Relaxed structures: WMoSi4C6

In WMoSi4C6, one Si atom in 16 (site 1 of 4) was replaced by B, Al or Bi. All runs used one cell of 48 atoms, in which the atoms and the lattice relaxed.

B substituting for Si (site 1 of 4) in WMoSi4C6 (P3m1), 1 in 16, relaxed in r2SCAN:
{"group": "P3m1", "cell": {"a": 6.17, "c": 16.077}, "sites": [["B", "1a", 0, 0, 0.1593], ["C", "1a", 0, 0, 0.2685], ["C", "1a", 0, 0, 0.9685], ["C", "1b", "1/3", "2/3", 0.1257], ["C", "1b", "1/3", "2/3", 0.624], ["C", "1c", "2/3", "1/3", 0.4684], ["C", "1c", "2/3", "1/3", 0.7796], ["C", "3d", 0.0023, 0.5011, 0.2806], ["C", "3d", 0.1663, 0.3327, 0.4676], ["C", "3d", 0.1672, 0.3344, 0.7802], ["C", "3d", 0.3152, 0.1576, 0.128], ["C", "3d", 0.3333, 0.1667, 0.6245], ["C", "3d", 0.5005, 0.001, 0.9702], ["Mo", "1c", "2/3", "1/3", 0.3374], ["Mo", "3d", 0.1612, 0.3224, 0.3345], ["Si", "1b", "1/3", "2/3", 0.0067], ["Si", "1b", "1/3", "2/3", 0.5031], ["Si", "1c", "2/3", "1/3", 0.6605], ["Si", "3d", 0.1668, 0.3335, 0.6606], ["Si", "3d", 0.3304, 0.1652, 0.009], ["Si", "3d", 0.3321, 0.166, 0.5036], ["Si", "3d", 0.5003, 0.0005, 0.1606], ["W", "1a", 0, 0, 0.8385], ["W", "3d", 0.5005, 0.0011, 0.8389]]}

B substituting for Si (site 1 of 4) in WMoSi4C6 (P3m1), 1 in 16, relaxed in PBEsol:
{"group": "P3m1", "cell": {"a": 6.149, "c": 16.057}, "sites": [["B", "1a", 0, 0, 0.1595], ["C", "1a", 0, 0, 0.2676], ["C", "1a", 0, 0, 0.9682], ["C", "1b", "1/3", "2/3", 0.1259], ["C", "1b", "1/3", "2/3", 0.6235], ["C", "1c", "2/3", "1/3", 0.4676], ["C", "1c", "2/3", "1/3", 0.7793], ["C", "3d", 0.0028, 0.5014, 0.2809], ["C", "3d", 0.1663, 0.3325, 0.4667], ["C", "3d", 0.1673, 0.3347, 0.7801], ["C", "3d", 0.3131, 0.1565, 0.1285], ["C", "3d", 0.3333, 0.1666, 0.624], ["C", "3d", 0.5006, 0.0012, 0.9701], ["Mo", "1c", "2/3", "1/3", 0.3379], ["Mo", "3d", 0.1607, 0.3214, 0.335], ["Si", "1b", "1/3", "2/3", 0.0068], ["Si", "1b", "1/3", "2/3", 0.5028], ["Si", "1c", "2/3", "1/3", 0.6603], ["Si", "3d", 0.1668, 0.3336, 0.6605], ["Si", "3d", 0.3303, 0.1652, 0.0093], ["Si", "3d", 0.332, 0.166, 0.5035], ["Si", "3d", 0.5004, 0.0008, 0.1608], ["W", "1a", 0, 0, 0.839], ["W", "3d", 0.5007, 0.0014, 0.8395]]}

Al substituting for Si (site 1 of 4) in WMoSi4C6 (P3m1), 1 in 16, relaxed in r2SCAN:
{"group": "P3m1", "cell": {"a": 6.218, "c": 16.145}, "sites": [["Al", "1a", 0, 0, 0.1626], ["C", "1a", 0, 0, 0.2949], ["C", "1a", 0, 0, 0.968], ["C", "1b", "1/3", "2/3", 0.1241], ["C", "1b", "1/3", "2/3", 0.6249], ["C", "1c", "2/3", "1/3", 0.4699], ["C", "1c", "2/3", "1/3", 0.7804], ["C", "3d", 0.0001, 0.5001, 0.9676], ["C", "3d", 0.1663, 0.3327, 0.4694], ["C", "3d", 0.1666, 0.3332, 0.7799], ["C", "3d", 0.3333, 0.1666, 0.6251], ["C", "3d", 0.3426, 0.1713, 0.1232], ["C", "3d", 0.5042, 0.0084, 0.2778], ["Mo", "1c", "2/3", "1/3", 0.3376], ["Mo", "3d", 0.174, 0.348, 0.3374], ["Si", "1b", "1/3", "2/3", 0.005], ["Si", "1b", "1/3", "2/3", 0.5048], ["Si", "1c", "2/3", "1/3", 0.6611], ["Si", "3d", 0.1666, 0.3333, 0.661], ["Si", "3d", 0.3333, 0.1667, 0.0063], ["Si", "3d", 0.3342, 0.1671, 0.505], ["Si", "3d", 0.5023, 0.0046, 0.1582], ["W", "1a", 0, 0, 0.8374], ["W", "3d", 0.0007, 0.5003, 0.8374]]}

Al substituting for Si (site 1 of 4) in WMoSi4C6 (P3m1), 1 in 16, relaxed in PBEsol:
{"group": "P3m1", "cell": {"a": 6.199, "c": 16.126}, "sites": [["Al", "1a", 0, 0, 0.1639], ["C", "1a", 0, 0, 0.2959], ["C", "1a", 0, 0, 0.9674], ["C", "1b", "1/3", "2/3", 0.1243], ["C", "1b", "1/3", "2/3", 0.6245], ["C", "1c", "2/3", "1/3", 0.4693], ["C", "1c", "2/3", "1/3", 0.7802], ["C", "3d", 0.0001, 0.5001, 0.9673], ["C", "3d", 0.1663, 0.3326, 0.4686], ["C", "3d", 0.1667, 0.3335, 0.7797], ["C", "3d", 0.3332, 0.1666, 0.6247], ["C", "3d", 0.3422, 0.1711, 0.1233], ["C", "3d", 0.5043, 0.0086, 0.2779], ["Mo", "1c", "2/3", "1/3", 0.3381], ["Mo", "3d", 0.1744, 0.3488, 0.3381], ["Si", "1b", "1/3", "2/3", 0.0052], ["Si", "1b", "1/3", "2/3", 0.5045], ["Si", "1c", "2/3", "1/3", 0.661], ["Si", "3d", 0.1666, 0.3333, 0.6608], ["Si", "3d", 0.3331, 0.1665, 0.0064], ["Si", "3d", 0.3344, 0.1672, 0.5048], ["Si", "3d", 0.5021, 0.0042, 0.1584], ["W", "1a", 0, 0, 0.8377], ["W", "3d", 0.0006, 0.5003, 0.8378]]}

Bi substituting for Si (site 1 of 4) in WMoSi4C6 (P3m1), 1 in 16, relaxed in r2SCAN:
{"group": "P3m1", "cell": {"a": 6.233, "c": 16.346}, "sites": [["Bi", "1a", 0, 0, 0.1734], ["C", "1a", 0, 0, 0.3158], ["C", "1a", 0, 0, 0.9682], ["C", "1b", "1/3", "2/3", 0.1221], ["C", "1b", "1/3", "2/3", 0.6264], ["C", "1c", "2/3", "1/3", 0.4697], ["C", "1c", "2/3", "1/3", 0.7781], ["C", "3d", 0.0018, 0.5009, 0.9655], ["C", "3d", 0.1661, 0.3322, 0.7783], ["C", "3d", 0.1679, 0.3358, 0.4723], ["C", "3d", 0.3334, 0.1667, 0.6251], ["C", "3d", 0.3632, 0.1816, 0.1172], ["C", "3d", 0.5018, 0.0037, 0.2761], ["Mo", "1c", "2/3", "1/3", 0.336], ["Mo", "3d", 0.1778, 0.3557, 0.3426], ["Si", "1b", "1/3", "2/3", 0.0025], ["Si", "1b", "1/3", "2/3", 0.5085], ["Si", "1c", "2/3", "1/3", 0.6606], ["Si", "3d", 0.1665, 0.333, 0.6609], ["Si", "3d", 0.3355, 0.1677, 0.9999], ["Si", "3d", 0.3359, 0.1679, 0.5061], ["Si", "3d", 0.5004, 0.0008, 0.1595], ["W", "1a", 0, 0, 0.8364], ["W", "3d", 0.0002, 0.5001, 0.8356]]}

Bi substituting for Si (site 1 of 4) in WMoSi4C6 (P3m1), 1 in 16, relaxed in PBEsol:
{"group": "P3m1", "cell": {"a": 6.213, "c": 16.317}, "sites": [["Bi", "1a", 0, 0, 0.1742], ["C", "1a", 0, 0, 0.3158], ["C", "1a", 0, 0, 0.9677], ["C", "1b", "1/3", "2/3", 0.1223], ["C", "1b", "1/3", "2/3", 0.626], ["C", "1c", "2/3", "1/3", 0.4691], ["C", "1c", "2/3", "1/3", 0.778], ["C", "3d", 0.002, 0.501, 0.9652], ["C", "3d", 0.1661, 0.3323, 0.7782], ["C", "3d", 0.1678, 0.3356, 0.4715], ["C", "3d", 0.3334, 0.1667, 0.6247], ["C", "3d", 0.363, 0.1815, 0.1173], ["C", "3d", 0.5022, 0.0045, 0.2767], ["Mo", "1c", "2/3", "1/3", 0.3371], ["Mo", "3d", 0.178, 0.356, 0.3429], ["Si", "1b", "1/3", "2/3", 0.0028], ["Si", "1b", "1/3", "2/3", 0.5082], ["Si", "1c", "2/3", "1/3", 0.6604], ["Si", "3d", 0.1665, 0.3329, 0.6607], ["Si", "3d", 0.3353, 0.1677, 0], ["Si", "3d", 0.3359, 0.1679, 0.5058], ["Si", "3d", 0.5002, 0.0003, 0.16], ["W", "1a", 0, 0, 0.8369], ["W", "3d", 0.0001, 0.5001, 0.836]]}
